Relaxed structures: In2Ga3AlN6

In In2Ga3AlN6, one N atom in 12 (site 4 of 4) was replaced by C, O or P. All runs used one cell of 24 atoms, in which the atoms and the lattice relaxed.

In2Ga3AlN6 (R3), relaxed in r2SCAN (VASP):
{"group": "R3", "cell": {"a": 5.707, "c": 16.014}, "sites": [["Al", "3a", 0, 0, 0.6657], ["Ga", "9b", 0.0017, 0.6588, 0.1678], ["In", "3a", 0, 0, 0.0045], ["In", "3a", 0, 0, 0.328], ["N", "3a", 0, 0, 0.1391], ["N", "3a", 0, 0, 0.4621], ["N", "3a", 0, 0, 0.7886], ["N", "9b", 0.0078, 0.7012, 0.6224]]}

In2Ga3AlN6 (R3), relaxed in PBEsol (VASP):
{"group": "R3", "cell": {"a": 5.693, "c": 16.01}, "sites": [["Al", "3a", 0, 0, 0.6659], ["Ga", "9b", 0.0013, 0.6592, 0.1677], ["In", "3a", 0, 0, 0.0045], ["In", "3a", 0, 0, 0.3287], ["N", "3a", 0, 0, 0.1387], ["N", "3a", 0, 0, 0.4624], ["N", "3a", 0, 0, 0.7889], ["N", "9b", 0.0073, 0.6999, 0.622]]}

C substituting for N (site 4 of 4) in In2Ga3AlN6 (R3), 1 in 12, spin-polarized, relaxed in r2SCAN (VASP):
24
Lattice="-5.7517 0 0 2.8758 -4.9811 0 -2.8758 -1.6604 10.6049" pbc="T T T"
In 0 -3.321 0.152
N -2.049 -3.188 0.696
N -4.612 -1.613 0.696
N -1.967 -0.18 0.696
Ga 0.98 -5.036 2.645
Ga -1.976 -3.312 2.645
Ga -4.756 -1.614 2.645
N 0 -3.321 3.068
N -2.876 -1.66 3.254
N -2.876 -4.981 3.354
In 0 -3.321 5.24
Al -2.876 -4.981 5.332
In -2.876 -1.66 5.418
N -4.62 -4.94 5.992
N -1.968 -3.491 5.992
N -4.915 -1.531 5.992
Ga -4.792 -4.939 7.963
Ga -1.882 -3.342 7.963
Ga -4.83 -1.68 7.963
N -2.876 -1.66 8.367
C -2.876 -4.981 8.502
N -5.752 -3.321 8.658
In -2.876 -1.66 10.509
Al -5.752 -3.321 10.597

C substituting for N (site 4 of 4) in In2Ga3AlN6 (R3), 1 in 12, spin-polarized, relaxed in PBEsol (VASP):
24
Lattice="-5.7186 0 0 2.8593 -4.9524 0 -2.8593 -1.6508 10.6671" pbc="T T T"
Al -2.859 -1.651 0.008
In 0 -3.302 0.089
N -2.032 -3.176 0.721
N -4.594 -1.605 0.721
N -1.952 -0.172 0.721
Ga 0.975 -4.998 2.656
Ga -1.957 -3.298 2.656
Ga -4.737 -1.609 2.656
N 0 -3.302 3.107
N -2.859 -1.651 3.265
N -2.859 -4.952 3.381
In 0 -3.302 5.26
Al -2.859 -4.952 5.355
In -2.859 -1.651 5.415
N -4.604 -4.916 6.033
N -1.955 -3.459 6.033
N -4.878 -1.53 6.033
Ga -4.75 -4.914 7.995
Ga -1.881 -3.335 7.995
Ga -4.807 -1.656 7.995
N -2.859 -1.651 8.435
C -2.859 -4.952 8.584
N -5.719 -3.302 8.706
In -2.859 -1.651 10.583

O substituting for N (site 4 of 4) in In2Ga3AlN6 (R3), 1 in 12, relaxed in r2SCAN (VASP):
24
Lattice="-5.7356 0 0 2.8678 -4.9672 0 -2.8678 -1.6557 10.7202" pbc="T T T"
Al -2.868 -1.656 0.03
In 0 -3.311 0.138
N -2.034 -3.176 0.71
N -4.602 -1.618 0.71
N -1.968 -0.173 0.71
Ga 0.976 -5.016 2.669
Ga -1.964 -3.305 2.669
Ga -4.747 -1.614 2.669
N 0 -3.311 3.11
N -2.868 -1.656 3.281
N -2.868 -4.967 3.407
In 0 -3.311 5.269
Al -2.868 -4.967 5.375
In -2.868 -1.656 5.423
N -4.6 -4.927 6.083
N -1.967 -3.487 6.083
N -4.904 -1.52 6.083
Ga -4.814 -4.929 8
Ga -1.861 -3.301 8
Ga -4.796 -1.705 8
N -2.868 -1.656 8.495
O -2.868 -4.967 8.625
N -5.736 -3.311 8.768
In -2.868 -1.656 10.664

O substituting for N (site 4 of 4) in In2Ga3AlN6 (R3), 1 in 12, relaxed in PBEsol (VASP):
24
Lattice="-5.7219 0 0 2.861 -4.9553 0 -2.861 -1.6518 10.7169" pbc="T T T"
Al -2.861 -1.652 0.027
In 0 -3.304 0.127
N -2.024 -3.173 0.715
N -4.597 -1.615 0.715
N -1.961 -0.167 0.715
Ga 0.974 -5 2.669
Ga -1.956 -3.299 2.669
Ga -4.739 -1.612 2.669
N 0 -3.304 3.116
N -2.861 -1.652 3.274
N -2.861 -4.955 3.401
In 0 -3.304 5.27
Al -2.861 -4.955 5.37
In -2.861 -1.652 5.411
N -4.595 -4.918 6.085
N -1.962 -3.472 6.085
N -4.887 -1.52 6.085
Ga -4.808 -4.919 7.998
Ga -1.856 -3.288 7.998
Ga -4.78 -1.704 7.998
N -2.861 -1.652 8.499
O -2.861 -4.955 8.621
N -5.722 -3.304 8.761
In -2.861 -1.652 10.661

P substituting for N (site 4 of 4) in In2Ga3AlN6 (R3), 1 in 12, relaxed in r2SCAN (VASP):
24
Lattice="-5.8012 0 0 2.9006 -5.024 0 -2.9006 -1.6747 10.8287" pbc="T T T"
Al -2.901 -1.675 0.045
In 0 -3.349 0.426
N -2.124 -3.232 0.768
N -4.637 -1.568 0.768
N -1.94 -0.224 0.768
Ga 1.024 -5.121 2.705
Ga -2.046 -3.35 2.705
Ga -4.779 -1.577 2.705
N 0 -3.349 3.071
N -2.901 -1.675 3.325
N -2.901 -5.024 3.478
In 0 -3.349 5.243
Al -2.901 -5.024 5.466
In -2.901 -1.675 5.457
N -4.693 -4.975 6.074
N -1.961 -3.496 6.074
N -4.948 -1.577 6.074
Ga -5.01 -4.977 8.023
Ga -1.805 -3.22 8.023
Ga -4.787 -1.85 8.023
N -2.901 -1.675 8.531
P -2.901 -5.024 8.827
N -5.801 -3.349 8.834
In -2.901 -1.675 10.724

P substituting for N (site 4 of 4) in In2Ga3AlN6 (R3), 1 in 12, relaxed in PBEsol (VASP):
24
Lattice="-5.7867 0 0 2.8934 -5.0115 0 -2.8934 -1.6705 10.8236" pbc="T T T"
Al -2.893 -1.67 0.04
In 0 -3.341 0.409
N -2.113 -3.228 0.772
N -4.632 -1.567 0.772
N -1.934 -0.216 0.772
Ga 1.021 -5.102 2.705
Ga -2.036 -3.344 2.705
Ga -4.772 -1.576 2.705
N 0 -3.341 3.076
N -2.893 -1.67 3.316
N -2.893 -5.011 3.476
In 0 -3.341 5.239
In -2.893 -1.67 5.442
Al -2.893 -5.011 5.467
N -4.69 -4.964 6.077
N -1.954 -3.479 6.077
N -4.929 -1.579 6.077
Ga -5.008 -4.967 8.019
Ga -1.797 -3.202 8.019
Ga -4.768 -1.854 8.019
N -2.893 -1.67 8.537
P -2.893 -5.011 8.813
N -5.787 -3.341 8.828
In -2.893 -1.67 10.721
